Crystal record: Co2PtSiGe (Amm2)

The starting structure is that of Co3Ge2 (P-6m2), with 1/3 of the Co replaced by Pt and 1/2 of the Ge replaced by Si in one ordered arrangement.

GPAW relaxed the cell in PBEsol, with GPAW's PBE PAW data sets, plane waves to 650 eV, Gaussian smearing of 0.1 eV. That geometry also served for r2SCAN (VASP). A copy was also relaxed with the machine-learned potential PET-OMat-S.

Computing times, on virtual CPUs of a shared AMD EPYC server
Method | k-points | One run
PBEsol (GPAW) | 10×7×5 | 4.9 min on 8 CPUs
r2SCAN (VASP) | 10×7×5 | not given
v2-sregTM (VASP) | 10×7×5 | not given
PET-OMat-S | n/a | under 1 s on 1 CPU
PBEsol+DMFT (w2dynamics) | 12×12×8 | not given
One run is the wall time to compute the 10-atom cell from scratch, at fixed geometry with those k-points, plus any analysis of its bands, orbitals and charges, which differs between methods. DMFT's k-points and times are for primitive cells, which can have fewer atoms, and one run covers its bands and all the iterations of its loop.

A machine-learned potential finds that this structure, once disturbed, distorts and gains at least 17 meV per atom. The density of states is a broadened average over interpolated bands, and can be 20% or more from the value at the Fermi level itself. Bulk Co2PtSiGe was computed with one antiparallel order, which can lower its symmetry. At its relaxed geometry under PBEsol, the parallel order ends within 15 meV per magnetic atom, so the true order is left open. The k-mesh alone can make changes of about 3% in the density of states, so its trend here is hardly resolved.

The crystal is orthorhombic (Amm2). Its 10-atom cell in POSCAR format:
Co2PtSiGe
1.0
-3.4678 0 0
0 0 -5.1068
0 -7.8116 0
Si Co Ge Pt
2 4 2 2
Direct
0 0.5 0.7114
0.5 0.5 0.2114
0.5 0.7735 0.8029
0.5 0.2265 0.8029
0 0.7735 0.3029
0 0.2265 0.3029
0 0 0.0041
0.5 0 0.5041
0 0.5 0.012
0.5 0.5 0.512

At 0 K, PET-OMat-S finds almost no stiffness against one strain.

Property | Method and value
Formation energy (eV/atom) | PBEsol gives −0.206, PET-OMat-S gives −0.187
Volume per atom (Å³) | PBEsol gives 13.83, PET-OMat-S gives 14.21
Density of states within 0.4 eV of E_F (states/eV per atom) | PBEsol gives 0.80, r2SCAN gives 0.46

It has no band gap in PBEsol, and the states at the Fermi level are mainly Co d. Dynamical mean-field theory (PBEsol+DMFT in w2dynamics; U = 7.3 eV and J = 0.88 eV on Co d) describes the paramagnet at 600 K. Such results depend on U and J. The paramagnet is a Fermi liquid. It has a mass enhancement of 1.8 and no large unscreened d moment.